Sr2CaSn3O9 (Pm)

This crystal was modelled from Sr2CaTi3O9 (Pm) by replacing Ti by Sn.

Method
We optimised the atoms and lattice with plane-wave r2SCAN in our DFT code, keeping the symmetry. We then ran the hybrid HSE06 (our DFT code) on the result.

Computing times, on virtual CPUs of a shared Intel Xeon server
Method | k-points | One run
r2SCAN (our DFT code) | 6×1×6 | 3.6 min on 12 CPUs
r2SCAN (VASP) | 6×1×6 | not given
r2SCAN+D3(BJ) (our DFT code) | 6×1×6 | 8.2 min on 6 CPUs
HSE06 (our DFT code) | 3×1×3 | 5.3 min on 6 CPUs
One run is the wall time to compute the 60-atom cell from scratch, at fixed geometry with those k-points, plus any analysis of its bands, orbitals and charges, which differs between methods.

Structure
The crystal is monoclinic (Pm). Its primitive cell in POSCAR format:
Sr2CaSn3O9
1.0
5.7183 0 0.0061
0 24.1 0
-0.0013 0 5.6536
O Ca Sn Sr
36 4 12 8
Direct
0.0363 0.5 0.4039
0.0364 0.8328 0.4295
0.0364 0.1672 0.4295
0.5345 0.5 0.0981
0.5139 0.8328 0.0911
0.5139 0.1672 0.0911
0.9807 0.3344 0.5736
0.9807 0.6656 0.5736
0.9784 0 0.571
0.4869 0.3346 0.9278
0.4869 0.6654 0.9278
0.4915 0 0.9303
0.7062 0.5654 0.7069
0.7058 0.9001 0.7045
0.7065 0.2346 0.7048
0.206 0.4341 0.795
0.2166 0.7625 0.7843
0.2154 0.0962 0.7852
0.2902 0.4044 0.2937
0.2856 0.7366 0.2858
0.2857 0.0708 0.2864
0.7897 0.2627 0.2084
0.7909 0.5951 0.2077
0.7903 0.9281 0.2078
0.2856 0.2634 0.2858
0.2902 0.5956 0.2937
0.2857 0.9292 0.2864
0.7909 0.4049 0.2077
0.7897 0.7373 0.2084
0.7903 0.0719 0.2078
0.7062 0.4346 0.7069
0.7065 0.7654 0.7048
0.7058 0.0999 0.7045
0.206 0.5659 0.795
0.2154 0.9038 0.7852
0.2166 0.2375 0.7843
0.452 0.5 0.5087
0.4546 0.8328 0.5081
0.4546 0.1672 0.5081
0.9521 0.5 0.9933
0.9991 0.2502 0.4997
0.9977 0.5813 0.4995
0.9981 0.9158 0.4994
0.4987 0.4186 0.0022
0.5007 0.75 0.9997
0.5009 0.0844 0.0001
0.9977 0.4187 0.4995
0.9991 0.7498 0.4997
0.9981 0.0842 0.4994
0.4987 0.5814 0.0022
0.5009 0.9156 0.0001
0.5007 0.25 0.9997
0.9688 0.8329 0.9946
0.9688 0.1671 0.9946
0.5329 0.3336 0.4911
0.5329 0.6664 0.4911
0.5294 0 0.492
0.0363 0.3345 0.01
0.0363 0.6655 0.01
0.0362 0 0.009

Properties
Method | Band gap (eV) | Formation energy (eV/atom) | Volume per atom (Å³) | Harmonic-mean electron mass (m_e)
r2SCAN | 2.80 | −2.480 | 12.99 | 0.384
HSE06 | 3.72 | n/a | n/a | n/a

In r2SCAN the gap is indirect; the valence edge is mainly O p; the conduction edge is mainly Sn s, O s and O p.

Stability
At 0 K, the machine-learned potential MACE-MPA-0 finds no imaginary vibration at the zone centre.